Relaxed structures: Au2Pb

In strained Au2Pb, one Au atom in 24 (6-fold site) was replaced by Cu or Ag. All runs used one cell of 36 atoms, in which the atoms and the lattice normal to the strained plane relaxed.

Au2Pb (C2/m), under +2.4% of biaxial strain in the (110) plane, relaxed in PBEsol (Quantum ESPRESSO):
{"group": "C2/m", "cell": {"a": 9.808, "b": 5.759, "c": 5.474, "beta": 123.87}, "sites": [["Au", "2b", 0, 0.5, 0], ["Au", "2d", 0, 0.5, 0.5], ["Au", "4e", 0.25, 0.25, 0], ["Pb", "4i", 0.1278, 0, 0.378]]}

Cu substituting for Au (6-fold site) in Au2Pb (C2/m), under +2.4% of biaxial strain in the (110) plane, 1 in 24, relaxed in PBEsol (Quantum ESPRESSO) (doubtful: the cells may differ in a second way, such as a distortion that only some of them made, so their differences needn't come from the stated change):
{"group": "C2/m", "cell": {"a": 9.82, "b": 17.276, "c": 9.742, "beta": 112.74}, "sites": [["Au", "2c", 0, 0, 0.5], ["Au", "4g", 0, 0.1826, 0], ["Au", "4h", 0, 0.353, 0.5], ["Au", "4i", 0.2474, 0.5, 0.234], ["Au", "8j", 0.0017, 0.083, 0.7601], ["Au", "8j", 0.0024, 0.4158, 0.7726], ["Au", "8j", 0.0091, 0.2485, 0.2745], ["Au", "8j", 0.2482, 0.3341, 0.752], ["Cu", "2b", 0, 0.5, 0], ["Pb", "4i", 0.1895, 0, 0.0716], ["Pb", "4i", 0.1918, 0.5, 0.544], ["Pb", "8j", 0.1874, 0.1673, 0.5652], ["Pb", "8j", 0.1908, 0.3345, 0.0577]]}

Ag substituting for Au (6-fold site) in Au2Pb (C2/m), under +2.4% of biaxial strain in the (110) plane, 1 in 24, relaxed in PBEsol (Quantum ESPRESSO) (doubtful: the cells may differ in a second way, such as a distortion that only some of them made, so their differences needn't come from the stated change):
{"group": "C2/m", "cell": {"a": 9.802, "b": 17.276, "c": 9.81, "beta": 112.3}, "sites": [["Ag", "2b", 0, 0.5, 0], ["Au", "2c", 0, 0, 0.5], ["Au", "4g", 0, 0.1514, 0], ["Au", "4h", 0, 0.315, 0.5], ["Au", "4i", 0.249, 0.5, 0.2462], ["Au", "8j", 0.0031, 0.0859, 0.2616], ["Au", "8j", 0.0034, 0.4182, 0.2629], ["Au", "8j", 0.0054, 0.2536, 0.7738], ["Au", "8j", 0.2492, 0.3329, 0.7488], ["Pb", "4i", 0.1878, 0.5, 0.5712], ["Pb", "4i", 0.1914, 0, 0.0506], ["Pb", "8j", 0.1891, 0.3324, 0.0659], ["Pb", "8j", 0.1914, 0.1648, 0.5564]]}

Ag substituting for Au (6-fold site) in Au2Pb (C2/m), under +2.4% of biaxial strain in the (110) plane, 1 in 24, relaxed in r2SCAN (VASP) (doubtful: the cells may differ in a second way, such as a distortion that only some of them made, so their differences needn't come from the stated change):
{"group": "C2/m", "cell": {"a": 9.858, "b": 17.276, "c": 9.893, "beta": 111.1}, "sites": [["Ag", "2c", 0, 0, 0.5], ["Au", "2b", 0, 0.5, 0], ["Au", "4g", 0, 0.1902, 0], ["Au", "4h", 0, 0.3527, 0.5], ["Au", "4i", 0.2462, 0.5, 0.2634], ["Au", "8j", 0.0054, 0.2452, 0.2796], ["Au", "8j", 0.0075, 0.4114, 0.7684], ["Au", "8j", 0.0088, 0.0813, 0.7666], ["Au", "8j", 0.2468, 0.167, 0.2498], ["Pb", "4i", 0.1859, 0, 0.0733], ["Pb", "4i", 0.1897, 0.5, 0.5519], ["Pb", "8j", 0.1889, 0.1681, 0.5669], ["Pb", "8j", 0.1933, 0.336, 0.056]]}
